Relaxed structures: Sc3InN4

In Sc3InN4, one In atom in 4 was replaced by Si, Cd or Pb. All runs used one cell of 32 atoms, in which the atoms and the lattice relaxed.

Si substituting for In in Sc3InN4 (P4/mmm), 1 in 4, relaxed in PBEsol (VASP):
{"group": "I4mm", "cell": {"a": 6.328, "c": 17.996}, "sites": [["In", "2a", 0, 0, 0.7521], ["In", "4b", 0, 0.5, 0.2513], ["N", "2a", 0, 0, 0.132], ["N", "2a", 0, 0, 0.3837], ["N", "2a", 0, 0, 0.6316], ["N", "2a", 0, 0, 0.8727], ["N", "4b", 0, 0.5, 0.1224], ["N", "4b", 0, 0.5, 0.3791], ["N", "8c", 0.2165, 0.2165, 0.2505], ["N", "8c", 0.2485, 0.2485, 0.002], ["Sc", "2a", 0, 0, 0.0006], ["Sc", "2a", 0, 0, 0.5013], ["Sc", "4b", 0, 0.5, 0.0015], ["Sc", "8c", 0.2443, 0.2443, 0.3774], ["Sc", "8c", 0.2491, 0.2491, 0.1245], ["Si", "2a", 0, 0, 0.2371]]}

Cd substituting for In in Sc3InN4 (P4/mmm), 1 in 4, relaxed in PBEsol (VASP):
{"group": "I4/mmm", "cell": {"a": 6.366, "c": 18.318}, "sites": [["Cd", "2b", 0, 0, 0.5], ["In", "2a", 0, 0, 0], ["In", "4c", 0, 0.5, 0], ["N", "4e", 0, 0, 0.1304], ["N", "4e", 0, 0, 0.3675], ["N", "8f", 0.25, 0.25, 0.25], ["N", "8g", 0, 0.5, 0.1295], ["N", "8h", 0.2446, 0.2446, 0], ["Sc", "4d", 0, 0.5, 0.25], ["Sc", "4e", 0, 0, 0.2495], ["Sc", "16m", 0.249, 0.249, 0.3726]]}

Pb substituting for In in Sc3InN4 (P4/mmm), 1 in 4, relaxed in PBEsol (VASP):
{"group": "I4/mmm", "cell": {"a": 6.405, "c": 18.333}, "sites": [["In", "2a", 0, 0, 0], ["In", "4c", 0, 0.5, 0], ["N", "4e", 0, 0, 0.131], ["N", "4e", 0, 0, 0.3679], ["N", "8f", 0.25, 0.25, 0.25], ["N", "8g", 0, 0.5, 0.1294], ["N", "8h", 0.2443, 0.2443, 0], ["Pb", "2b", 0, 0, 0.5], ["Sc", "4d", 0, 0.5, 0.25], ["Sc", "4e", 0, 0, 0.2497], ["Sc", "16m", 0.2488, 0.2488, 0.129]]}
